Ge4TeSe3 (Pm-3m)

This crystal was modelled from GeS (P4/nmm; itself a constructed crystal) by replacing S by Te, then replacing 75% of the Te by Se in an ordered pattern.

How was it computed?
The geometry is from r2SCAN+rVV10 (VASP, 500 eV cutoff) under symmetry constraints. Values from rev-vdW-DF2 (VASP) follow a separate relaxation.

Computing times, on virtual CPUs of a shared Intel Xeon server
Method | k-points | One run
r2SCAN+rVV10 (VASP) | 4×4×4 | not given
rev-vdW-DF2 (VASP) | 4×4×4 | not given
SCAN (VASP) | 4×4×4 | not given
HSE06 (PySCF) | 2×2×2 | 5.2 min on 1 CPU
One run is the wall time to compute the 8-atom cell from scratch, at fixed geometry with those k-points, plus any analysis of its bands, orbitals and charges, which differs between methods.

A machine-learned potential finds that this structure, once disturbed, distorts and gains at least 19 meV per atom.

Where are the atoms?
The crystal is cubic, Pm-3m (No. 221), with a = 5.682 Å. Its sites are Se 3d (0, 0, 1/2); Te 1b (1/2, 1/2, 1/2); Ge 3c (0, 1/2, 1/2), 1a (0, 0, 0).

What does the calculation predict?
Property | r2SCAN+rVV10 | rev-vdW-DF2
Formation energy (eV/atom) | −0.099 | −0.179
Volume per atom (Å³) | 22.93 | 23.48
Bulk modulus (GPa) | 62 | 58
Shear modulus (GPa) | 50 | 45
Debye temperature from elasticity (K) | 334 | 318

It has no band gap in r2SCAN+rVV10.

What has been measured?
A sample of this composition has been made, with a cell that fits R3m (Shekhawat et al., 2021).

What is known of its stability?
The polar vibrations of monochalcogenides of Ge, Sn or Pb are sensitive to the pseudopotential, the basis and, with a narrow gap or none, the k-mesh. Under one functional, two programs can differ on them by tens of cm⁻¹, and even on whether the cell is stable, so a difference between methods needn't come from the functional. At 0 K, rev-vdW-DF2 finds it unstable, with imaginary vibration at the zone centre (down to 103i cm⁻¹).